Relaxed structures: Ga5AlAs2Sb4

In Ga5AlAs2Sb4, one Al atom in 4 was replaced by Sn or Hg. All runs used one cell of 48 atoms, in which the atoms and the lattice relaxed.

Ga5AlAs2Sb4 (Pm), relaxed in PBEsol (our DFT code):
{"group": "Pm", "cell": {"a": 7.32, "b": 4.217, "c": 10.343, "beta": 90.16}, "sites": [["Al", "1a", 0.6818, 0, 0.343], ["As", "1a", 0.6708, 0, 0.5836], ["As", "1a", 0.9972, 0, 0.25], ["Ga", "1a", 0.3469, 0, 0.6582], ["Ga", "1a", 0.9983, 0, 0.0103], ["Ga", "1b", 0.1531, 0.5, 0.324], ["Ga", "1b", 0.5009, 0.5, 0.0036], ["Ga", "1b", 0.8226, 0.5, 0.6623], ["Sb", "1a", 0.3315, 0, 0.9148], ["Sb", "1b", 0.1636, 0.5, 0.5773], ["Sb", "1b", 0.5008, 0.5, 0.2561], ["Sb", "1b", 0.8325, 0.5, 0.917]]}

Ga5AlAs2Sb4 (Pm), relaxed in HSE06 (VASP):
{"group": "Pm", "cell": {"a": 7.33, "b": 4.23, "c": 10.366, "beta": 90.03}, "sites": [["Al", "1a", 0.6806, 0, 0.3426], ["As", "1a", 0.6706, 0, 0.5831], ["As", "1a", 0.9964, 0, 0.2501], ["Ga", "1a", 0.3462, 0, 0.6588], ["Ga", "1a", 0.9979, 0, 0.0099], ["Ga", "1b", 0.1533, 0.5, 0.324], ["Ga", "1b", 0.5008, 0.5, 0.003], ["Ga", "1b", 0.8229, 0.5, 0.6625], ["Sb", "1a", 0.3325, 0, 0.9156], ["Sb", "1b", 0.1642, 0.5, 0.5773], ["Sb", "1b", 0.5015, 0.5, 0.2556], ["Sb", "1b", 0.8332, 0.5, 0.9173]]}

Sn substituting for Al in Ga5AlAs2Sb4 (Pm), 1 in 4, relaxed in r2SCAN (our DFT code):
48
Lattice="-7.3729 8.5267 0.0118 -7.3729 -8.5267 0.0118 7.3562 0 10.3749" pbc="T T T"
Ga -3.679 -2.138 0.039
Ga -3.679 2.138 0.039
Ga -7.389 -4.263 0.121
Ga -7.381 0 0.08
Ga -0.026 0 0.103
Ga -7.389 4.263 0.121
Sb -3.755 -6.273 2.61
As -7.4 -4.255 2.616
As -7.27 0 2.573
As -0.041 0 2.597
As -7.4 4.255 2.616
Sb -3.755 6.273 2.61
Sb -3.657 -2.133 2.665
Sb -3.657 2.133 2.665
Ga -6.304 -6.401 3.382
Ga -6.214 -2.166 3.38
Ga -6.214 2.166 3.38
Ga -6.304 6.401 3.382
Al -2.33 -4.24 3.585
Sn -9.752 0 3.561
Al -2.358 0 3.571
Al -2.33 4.24 3.585
Sb -6.166 -2.13 6.012
Sb 1.198 -2.133 6.001
Sb -6.166 2.13 6.012
Sb 1.198 2.133 6.001
As -2.441 -4.258 6.075
As -2.439 0 6.069
As -2.441 4.258 6.075
As -9.816 0 6.216
Ga -4.835 -4.265 6.837
Ga -4.828 0 6.839
Ga -4.835 4.265 6.837
Ga -1.297 -6.356 6.896
Ga -1.319 -2.126 6.871
Ga 2.504 0 6.856
Ga -1.319 2.126 6.871
Ga -1.297 6.356 6.896
Sb -1.245 -6.39 9.542
Sb 2.427 -4.254 9.497
Sb -1.238 -2.136 9.524
Sb -4.953 0 9.511
Sb 2.445 0 9.52
Sb -1.238 2.136 9.524
Sb 2.427 4.254 9.497
Sb -1.245 6.39 9.542
Ga -3.7 -2.132 10.369
Ga -3.7 2.132 10.369

Sn substituting for Al in Ga5AlAs2Sb4 (Pm), 1 in 4, relaxed in PBEsol (our DFT code):
48
Lattice="-7.349 8.5005 0.0165 -7.349 -8.5005 0.0165 7.3257 0 10.3395" pbc="T T T"
Ga -3.669 -2.132 0.041
Ga -3.669 2.132 0.041
Ga -7.364 -4.252 0.124
Ga -7.358 0 0.086
Ga -0.026 0 0.101
Ga -7.364 4.252 0.124
Sb -3.747 -6.248 2.604
As -7.372 -4.243 2.611
As -7.247 0 2.572
As -0.04 0 2.587
As -7.372 4.243 2.611
Sb -3.747 6.248 2.604
Sb -3.65 -2.127 2.66
Sb -3.65 2.127 2.66
Ga -6.286 -6.383 3.376
Ga -6.199 -2.159 3.374
Ga -6.199 2.159 3.374
Ga -6.286 6.383 3.376
Al -2.32 -4.226 3.58
Sn -9.725 0 3.555
Al -2.351 0 3.563
Al -2.32 4.226 3.58
Sb -6.152 -2.122 5.999
Sb 1.188 -2.127 5.983
Sb -6.152 2.122 5.999
Sb 1.188 2.127 5.983
As -2.436 -4.244 6.066
As -2.433 0 6.057
As -2.436 4.244 6.066
As -9.786 0 6.207
Ga -4.825 -4.251 6.819
Ga -4.815 0 6.82
Ga 2.492 0 6.832
Ga -4.825 4.251 6.819
Ga -1.298 -6.337 6.875
Ga -1.319 -2.118 6.853
Ga -1.319 2.118 6.853
Ga -1.298 6.337 6.875
Sb -1.248 -6.371 9.513
Sb 2.411 -4.242 9.465
Sb -1.238 -2.13 9.496
Sb -4.946 0 9.482
Sb 2.429 0 9.489
Sb -1.238 2.13 9.496
Sb 2.411 4.242 9.465
Sb -1.248 6.371 9.513
Ga -3.693 -2.124 10.339
Ga -3.693 2.124 10.339

Sn substituting for Al in Ga5AlAs2Sb4 (Pm), 1 in 4, relaxed in HSE06 (VASP):
48
Lattice="-7.3731 8.5177 0.0088 -7.3731 -8.5177 0.0088 7.3606 0 10.3878" pbc="T T T"
Ga -3.678 -2.136 0.039
Ga -3.678 2.136 0.039
Ga -7.39 -4.26 0.118
Ga -7.383 0 0.076
Ga -0.026 0 0.104
Ga -7.39 4.26 0.118
Sb -3.751 -6.268 2.612
As -7.403 -4.25 2.615
As -7.279 0 2.574
As -0.044 0 2.6
As -7.403 4.25 2.615
Sb -3.751 6.268 2.612
Sb -3.656 -2.13 2.665
Sb -3.656 2.13 2.665
Ga -6.303 -6.394 3.384
Ga -6.215 -2.164 3.381
Ga -6.215 2.164 3.381
Ga -6.303 6.394 3.384
Al -2.331 -4.235 3.59
Sn -9.753 0 3.557
Al -2.358 0 3.576
Al -2.331 4.235 3.59
Sb -6.161 -2.128 6.015
Sb 1.203 -2.131 6.006
Sb -6.161 2.128 6.015
Sb 1.203 2.131 6.006
As -2.438 -4.254 6.078
As -2.436 0 6.072
As -2.438 4.254 6.078
As -9.813 0 6.205
Ga -4.832 -4.26 6.848
Ga -4.825 0 6.848
Ga -4.832 4.26 6.848
Ga -1.292 -6.351 6.898
Ga -1.313 -2.123 6.874
Ga 2.508 0 6.866
Ga -1.313 2.123 6.874
Ga -1.292 6.351 6.898
Sb -1.241 -6.384 9.548
Sb 2.431 -4.25 9.511
Sb -1.234 -2.134 9.531
Sb -4.95 0 9.521
Sb 2.449 0 9.532
Sb -1.234 2.134 9.531
Sb 2.431 4.25 9.511
Sb -1.241 6.384 9.548
Ga -3.694 -2.13 10.379
Ga -3.694 2.13 10.379

Hg substituting for Al in Ga5AlAs2Sb4 (Pm), 1 in 4, relaxed in r2SCAN (our DFT code):
48
Lattice="-7.3504 8.452 0.0065 -7.3504 -8.452 0.0065 7.3413 0 10.3976" pbc="T T T"
Ga -11.035 -2.133 0.028
Ga -3.658 -2.116 0.047
Ga -11.035 2.133 0.028
Ga -3.658 2.116 0.047
Ga -7.361 -4.202 0.136
Ga -7.335 0 0.114
Ga -0.012 0 0.118
Ga -7.361 4.202 0.136
Sb -3.744 -6.282 2.613
As -7.39 -4.181 2.62
As -7.273 0 2.562
As -0.025 0 2.604
As -7.39 4.181 2.62
Sb -3.744 6.282 2.613
Sb -3.64 -2.121 2.668
Sb -3.64 2.121 2.668
Ga -6.25 -6.31 3.357
Ga -6.19 -2.09 3.365
Ga -6.19 2.09 3.365
Ga -6.25 6.31 3.357
Al -2.353 -4.257 3.568
Hg -9.689 0 3.579
Al -2.335 0 3.567
Al -2.353 4.257 3.568
Sb -6.161 -2.107 6.004
Sb 1.2 -2.1 5.989
Sb -6.161 2.107 6.004
Sb 1.2 2.1 5.989
As -2.432 -4.241 6.073
As -2.429 0 6.069
As -2.432 4.241 6.073
As -9.784 0 6.198
Ga -4.823 -4.232 6.833
Ga -4.823 4.232 6.833
Ga -1.313 -6.35 6.931
Ga -1.307 -2.12 6.89
Ga -4.814 0 6.852
Ga 2.551 0 6.873
Ga -1.307 2.12 6.89
Ga -1.313 6.35 6.931
Sb 2.422 -4.206 9.494
Sb -1.242 -2.102 9.543
Sb -4.919 0 9.519
Sb 2.442 0 9.523
Sb -1.242 2.102 9.543
Sb 2.422 4.206 9.494
Sb -1.218 -6.32 9.574
Sb -1.218 6.32 9.574

Hg substituting for Al in Ga5AlAs2Sb4 (Pm), 1 in 4, relaxed in PBEsol (our DFT code):
48
Lattice="-7.3316 8.4322 0.0028 -7.3316 -8.4322 0.0028 7.3277 0 10.3654" pbc="T T T"
Ga -11.009 -2.129 0.023
Ga -3.651 -2.111 0.045
Ga -11.009 2.129 0.023
Ga -3.651 2.111 0.045
Ga -7.341 -4.192 0.132
Ga -7.324 0 0.11
Ga -0.013 0 0.115
Ga -7.341 4.192 0.132
Sb -3.729 -6.276 2.609
As -7.366 -4.171 2.607
As -7.262 0 2.558
As -0.018 0 2.594
As -7.366 4.171 2.607
Sb -3.729 6.276 2.609
Sb -3.63 -2.117 2.66
Sb -3.63 2.117 2.66
Ga -6.237 -6.295 3.341
Ga -6.237 6.295 3.341
Ga -6.175 -2.086 3.35
Ga -6.175 2.086 3.35
Al -2.343 -4.248 3.557
Hg -9.665 0 3.567
Al -2.326 0 3.555
Al -2.343 4.248 3.557
Sb -6.141 -2.103 5.983
Sb 1.2 -2.096 5.97
Sb -6.141 2.103 5.983
Sb 1.2 2.096 5.97
As -2.42 -4.23 6.056
As -2.417 0 6.054
As -2.42 4.23 6.056
As -9.75 0 6.169
Ga -4.805 -4.222 6.804
Ga -4.798 0 6.822
Ga 2.546 0 6.843
Ga -4.805 4.222 6.804
Ga -1.307 -6.333 6.903
Ga -1.302 -2.115 6.861
Ga -1.302 2.115 6.861
Ga -1.307 6.333 6.903
Sb -1.208 -6.305 9.538
Sb 2.418 -4.196 9.459
Sb -1.233 -2.098 9.507
Sb -4.902 0 9.481
Sb 2.44 0 9.49
Sb -1.233 2.098 9.507
Sb 2.418 4.196 9.459
Sb -1.208 6.305 9.538

Hg substituting for Al in Ga5AlAs2Sb4 (Pm), 1 in 4, relaxed in HSE06 (VASP):
48
Lattice="-7.353 8.4471 0.0014 -7.353 -8.4471 0.0014 7.351 0 10.4087" pbc="T T T"
Ga -11.036 -2.132 0.023
Ga -3.656 -2.114 0.046
Ga -11.036 2.132 0.023
Ga -3.656 2.114 0.046
Ga -7.363 -4.199 0.13
Ga -7.337 0 0.109
Ga -0.011 0 0.118
Ga -7.363 4.199 0.13
Sb -3.742 -6.279 2.613
As -7.394 -4.179 2.617
As -7.275 0 2.559
As -0.027 0 2.607
As -7.394 4.179 2.617
Sb -3.742 6.279 2.613
Sb -3.64 -2.121 2.666
Sb -3.64 2.121 2.666
Ga -6.251 -6.306 3.357
Ga -6.19 -2.09 3.366
Ga -6.19 2.09 3.366
Ga -6.251 6.306 3.357
Al -2.354 -4.254 3.57
Hg -9.688 0 3.572
Al -2.336 0 3.569
Al -2.354 4.254 3.57
Sb -6.158 -2.106 6.005
Sb 1.204 -2.099 5.994
Sb -6.158 2.106 6.005
Sb 1.204 2.099 5.994
As -2.429 -4.238 6.073
As -2.427 0 6.07
As -2.429 4.238 6.073
As -9.785 0 6.191
Ga -4.82 -4.229 6.835
Ga -4.82 4.229 6.835
Ga -1.309 -6.348 6.931
Ga -1.302 -2.119 6.888
Ga -4.811 0 6.855
Ga 2.556 0 6.879
Ga -1.302 2.119 6.888
Ga -1.309 6.348 6.931
Sb 2.43 -4.203 9.503
Sb -1.235 -2.101 9.543
Sb -4.913 0 9.523
Sb 2.449 0 9.53
Sb -1.235 2.101 9.543
Sb 2.43 4.203 9.503
Sb -1.21 -6.316 9.576
Sb -1.21 6.316 9.576
